Relaxed structures: LiLu2RuO6

A uniaxial stress strained LiLu2RuO6 along [010]. Positive strain is tensile. The atoms and the rest of the lattice relaxed, so that the only stress is the imposed one.

LiLu2RuO6 (P21/c), spin-polarized, relaxed in HISS:
{"group": "P2_1/c", "cell": {"a": 5.186, "b": 5.557, "c": 9.032, "beta": 123.51}, "sites": [["Li", "2a", 0, 0, 0], ["Lu", "4e", 0.2202, 0.0762, 0.7455], ["O", "4e", 0.1428, 0.1818, 0.4435], ["O", "4e", 0.2556, 0.7092, 0.4294], ["O", "4e", 0.3891, 0.0515, 0.2616], ["Ru", "2d", 0.5, 0, 0.5]]}

LiLu2RuO6 (P21/c), -0.8% uniaxial strain along [010], spin-polarized, relaxed in HSE06:
{"group": "P2_1/c", "cell": {"a": 5.203, "b": 5.525, "c": 9.107, "beta": 123.28}, "sites": [["Li", "2a", 0, 0, 0], ["Lu", "4e", 0.2176, 0.0749, 0.7443], ["O", "4e", 0.1425, 0.1852, 0.4429], ["O", "4e", 0.2506, 0.7084, 0.4276], ["O", "4e", 0.3919, 0.052, 0.2626], ["Ru", "2d", 0.5, 0, 0.5]]}

LiLu2RuO6 (P21/c), -0.8% uniaxial strain along [010], spin-polarized, relaxed in PBEsol:
{"group": "P2_1/c", "cell": {"a": 5.158, "b": 5.531, "c": 9.008, "beta": 123.45}, "sites": [["Li", "2a", 0, 0, 0], ["Lu", "4e", 0.2179, 0.0796, 0.745], ["O", "4e", 0.1354, 0.1845, 0.4422], ["O", "4e", 0.2537, 0.7034, 0.4293], ["O", "4e", 0.3883, 0.0497, 0.2578], ["Ru", "2d", 0.5, 0, 0.5]]}

LiLu2RuO6 (P21/c), -0.8% uniaxial strain along [010], spin-polarized, relaxed in r2SCAN:
{"group": "P2_1/c", "cell": {"a": 5.188, "b": 5.54, "c": 9.061, "beta": 123.4}, "sites": [["Li", "2a", 0, 0, 0], ["Lu", "4e", 0.2185, 0.0778, 0.7449], ["O", "4e", 0.1371, 0.1844, 0.4421], ["O", "4e", 0.2529, 0.7044, 0.429], ["O", "4e", 0.3893, 0.0506, 0.259], ["Ru", "2d", 0.5, 0, 0.5]]}

LiLu2RuO6 (P21/c), -0.8% uniaxial strain along [010], spin-polarized, relaxed in HISS:
{"group": "P2_1/c", "cell": {"a": 5.193, "b": 5.512, "c": 9.065, "beta": 123.3}, "sites": [["Li", "2a", 0, 0, 0], ["Lu", "4e", 0.2182, 0.0745, 0.7444], ["O", "4e", 0.1441, 0.1842, 0.4434], ["O", "4e", 0.252, 0.7095, 0.4281], ["O", "4e", 0.3915, 0.0518, 0.2631], ["Ru", "2d", 0.5, 0, 0.5]]}

LiLu2RuO6 (P21/c), -1.6% uniaxial strain along [010], spin-polarized, relaxed in HSE06:
{"group": "P2_1/c", "cell": {"a": 5.212, "b": 5.481, "c": 9.142, "beta": 123.08}, "sites": [["Li", "2a", 0, 0, 0], ["Lu", "4e", 0.2158, 0.0731, 0.7433], ["O", "4e", 0.1438, 0.1875, 0.4428], ["O", "4e", 0.2472, 0.7087, 0.4264], ["O", "4e", 0.3943, 0.0523, 0.2642], ["Ru", "2d", 0.5, 0, 0.5]]}

LiLu2RuO6 (P21/c), -1.6% uniaxial strain along [010], spin-polarized, relaxed in PBEsol:
{"group": "P2_1/c", "cell": {"a": 5.17, "b": 5.487, "c": 9.037, "beta": 123.3}, "sites": [["Li", "2a", 0, 0, 0], ["Lu", "4e", 0.2165, 0.078, 0.7441], ["O", "4e", 0.1367, 0.1865, 0.4422], ["O", "4e", 0.2507, 0.7035, 0.4284], ["O", "4e", 0.3898, 0.0495, 0.2589], ["Ru", "2d", 0.5, 0, 0.5]]}

LiLu2RuO6 (P21/c), -1.6% uniaxial strain along [010], spin-polarized, relaxed in r2SCAN:
{"group": "P2_1/c", "cell": {"a": 5.198, "b": 5.495, "c": 9.092, "beta": 123.22}, "sites": [["Li", "2a", 0, 0, 0], ["Lu", "4e", 0.2169, 0.0762, 0.744], ["O", "4e", 0.1384, 0.1865, 0.4421], ["O", "4e", 0.2497, 0.7046, 0.428], ["O", "4e", 0.3912, 0.0506, 0.2603], ["Ru", "2d", 0.5, 0, 0.5]]}

LiLu2RuO6 (P21/c), -1.6% uniaxial strain along [010], spin-polarized, relaxed in HISS:
{"group": "P2_1/c", "cell": {"a": 5.202, "b": 5.468, "c": 9.099, "beta": 123.1}, "sites": [["Li", "2a", 0, 0, 0], ["Lu", "4e", 0.2165, 0.0728, 0.7435], ["O", "4e", 0.1455, 0.1866, 0.4433], ["O", "4e", 0.2486, 0.7099, 0.4269], ["O", "4e", 0.3937, 0.0522, 0.2645], ["Ru", "2d", 0.5, 0, 0.5]]}

LiLu2RuO6 (P21/c), -2.4% uniaxial strain along [010], spin-polarized, relaxed in HSE06:
{"group": "P2_1/c", "cell": {"a": 5.222, "b": 5.436, "c": 9.177, "beta": 122.91}, "sites": [["Li", "2a", 0, 0, 0], ["Lu", "4e", 0.2143, 0.0714, 0.7425], ["O", "4e", 0.1451, 0.1897, 0.4427], ["O", "4e", 0.244, 0.709, 0.4254], ["O", "4e", 0.3964, 0.0526, 0.2656], ["Ru", "2d", 0.5, 0, 0.5]]}

LiLu2RuO6 (P21/c), -2.4% uniaxial strain along [010], spin-polarized, relaxed in PBEsol:
{"group": "P2_1/c", "cell": {"a": 5.181, "b": 5.442, "c": 9.068, "beta": 123.14}, "sites": [["Li", "2a", 0, 0, 0], ["Lu", "4e", 0.2151, 0.0764, 0.7432], ["O", "4e", 0.1381, 0.1884, 0.4421], ["O", "4e", 0.2477, 0.7036, 0.4275], ["O", "4e", 0.3914, 0.0494, 0.26], ["Ru", "2d", 0.5, 0, 0.5]]}

LiLu2RuO6 (P21/c), -2.4% uniaxial strain along [010], spin-polarized, relaxed in r2SCAN:
{"group": "P2_1/c", "cell": {"a": 5.209, "b": 5.451, "c": 9.124, "beta": 123.06}, "sites": [["Li", "2a", 0, 0, 0], ["Lu", "4e", 0.2155, 0.0746, 0.7431], ["O", "4e", 0.1397, 0.1885, 0.442], ["O", "4e", 0.2468, 0.7047, 0.427], ["O", "4e", 0.3928, 0.0505, 0.2615], ["Ru", "2d", 0.5, 0, 0.5]]}

LiLu2RuO6 (P21/c), -2.4% uniaxial strain along [010], spin-polarized, relaxed in HISS:
{"group": "P2_1/c", "cell": {"a": 5.212, "b": 5.423, "c": 9.134, "beta": 122.93}, "sites": [["Li", "2a", 0, 0, 0], ["Lu", "4e", 0.2149, 0.0711, 0.7426], ["O", "4e", 0.1468, 0.1888, 0.4433], ["O", "4e", 0.2455, 0.7102, 0.4259], ["O", "4e", 0.3958, 0.0524, 0.266], ["Ru", "2d", 0.5, 0, 0.5]]}

LiLu2RuO6 (P21/c), -2.4% uniaxial strain along [010], other dimensions held, spin-polarized, relaxed in HSE06:
{"group": "P2_1/c", "cell": {"a": 5.195, "b": 5.436, "c": 9.074, "beta": 123.48}, "sites": [["Li", "2a", 0, 0, 0], ["Lu", "4e", 0.2187, 0.0739, 0.7443], ["O", "4e", 0.1422, 0.1876, 0.4429], ["O", "4e", 0.2507, 0.7057, 0.4303], ["O", "4e", 0.3876, 0.0475, 0.261], ["Ru", "2d", 0.5, 0, 0.5]]}

LiLu2RuO6 (P21/c), -2.4% uniaxial strain along [010], other dimensions held, spin-polarized, relaxed in PBEsol:
{"group": "P2_1/c", "cell": {"a": 5.149, "b": 5.442, "c": 8.978, "beta": 123.65}, "sites": [["Li", "2a", 0, 0, 0], ["Lu", "4e", 0.2188, 0.0788, 0.7449], ["O", "4e", 0.1352, 0.1869, 0.4422], ["O", "4e", 0.2535, 0.7008, 0.4317], ["O", "4e", 0.3843, 0.0453, 0.2563], ["Ru", "2d", 0.5, 0, 0.5]]}

LiLu2RuO6 (P21/c), -2.4% uniaxial strain along [010], other dimensions held, spin-polarized, relaxed in r2SCAN:
{"group": "P2_1/c", "cell": {"a": 5.179, "b": 5.451, "c": 9.032, "beta": 123.58}, "sites": [["Li", "2a", 0, 0, 0], ["Lu", "4e", 0.2193, 0.0768, 0.7448], ["O", "4e", 0.137, 0.1869, 0.4422], ["O", "4e", 0.2525, 0.7019, 0.4313], ["O", "4e", 0.3855, 0.0463, 0.2576], ["Ru", "2d", 0.5, 0, 0.5]]}

LiLu2RuO6 (P21/c), -2.4% uniaxial strain along [010], other dimensions held, spin-polarized, relaxed in HISS:
{"group": "P2_1/c", "cell": {"a": 5.186, "b": 5.423, "c": 9.032, "beta": 123.51}, "sites": [["Li", "2a", 0, 0, 0], ["Lu", "4e", 0.2195, 0.0735, 0.7444], ["O", "4e", 0.1439, 0.1866, 0.4434], ["O", "4e", 0.2522, 0.7068, 0.4309], ["O", "4e", 0.387, 0.0473, 0.2613], ["Ru", "2d", 0.5, 0, 0.5]]}
